Crystal record: CoAgAl2 (P-3m1)

The starting structure is that of Al (P6_3/mmc), with 1/4 of the Al replaced by Ag and 1/4 of the Al replaced by Co in one ordered arrangement.

Method
Structure relaxed by r2SCAN in our DFT code. Also run on that structure: the hybrid HSE06 (our DFT code) and PBEsol+SOC (VASP). Relaxed separately: PBEsol (our DFT code).

Computing times, on virtual CPUs of a shared AMD EPYC server
Method | k-points | One run
r2SCAN (our DFT code) | 16×16×5 | 59 s on 1 CPU
r2SCAN (VASP) | 16×16×5 | not given
PBEsol (our DFT code) | 16×16×5 | 43 s on 1 CPU
PBEsol+SOC (VASP) | 16×16×5 | not given
r2SCAN-L (VASP) | 16×16×5 | not given
r2SCAN (our DFT code, second run) | 16×16×5 | 44 s on 1 CPU
HSE06 (our DFT code) | 15×15×5 | 88 s on 8 CPUs
PBEsol+DMFT (w2dynamics) | 14×14×4 | not given
One run is the wall time to compute the 4-atom cell from scratch, at fixed geometry with those k-points, plus any analysis of its bands, orbitals and charges, which differs between methods. DMFT's k-points and times are for primitive cells, which can have fewer atoms, and one run covers its bands and all the iterations of its loop.

r2SCAN tends to overstate a metal's moments. HSE06 tends to make a metal's bands too wide and its moments too large, so a GGA is often nearer to measurement. The density of states is a broadened average over interpolated bands, and can be 20% or more from the value at the Fermi level itself. The spins were started parallel, and another order may lie lower.

Properties
Formation energy (eV/atom): r2SCAN gives −0.151, PBEsol gives −0.215
Spin moment per atom (μB): r2SCAN gives 0.26, HSE06 gives 0.34, PBEsol gives 0.16, PBEsol+SOC gives 0.18
Volume per atom (Å³): r2SCAN gives 14.21, PBEsol gives 14.03
Bulk modulus (GPa): PBEsol gives 132
Density of states at E_F (states/eV per atom): r2SCAN gives 0.37, HSE06 gives 0.21, PBEsol gives 0.50, PBEsol+SOC gives 0.49
Shear modulus (GPa): PBEsol gives 62
Debye temperature from elasticity (K): PBEsol gives 426
Highest phonon at Γ (cm⁻¹): PBEsol gives 356

It has no band gap in r2SCAN. It has none in HSE06 either. The force field EAM disagrees on the shear modulus, giving 37 GPa. Dynamical mean-field theory (PBEsol+DMFT in w2dynamics; U = 7.3 eV and J = 0.88 eV on Co d) describes the paramagnet at 600 K. Such results depend on U and J. The paramagnet is a Fermi liquid. It has a mass enhancement of 1.7 and no large unscreened d moment.

Stability
At 0 K, PBEsol finds no imaginary vibration at the zone centre.

Structure
The crystal is trigonal, P-3m1 (No. 164), with a = 2.827 Å, c = 8.215 Å. Its sites are Al 2d (2/3, 1/3, 0.222); Co 1a (0, 0, 0); Ag 1b (0, 0, 1/2).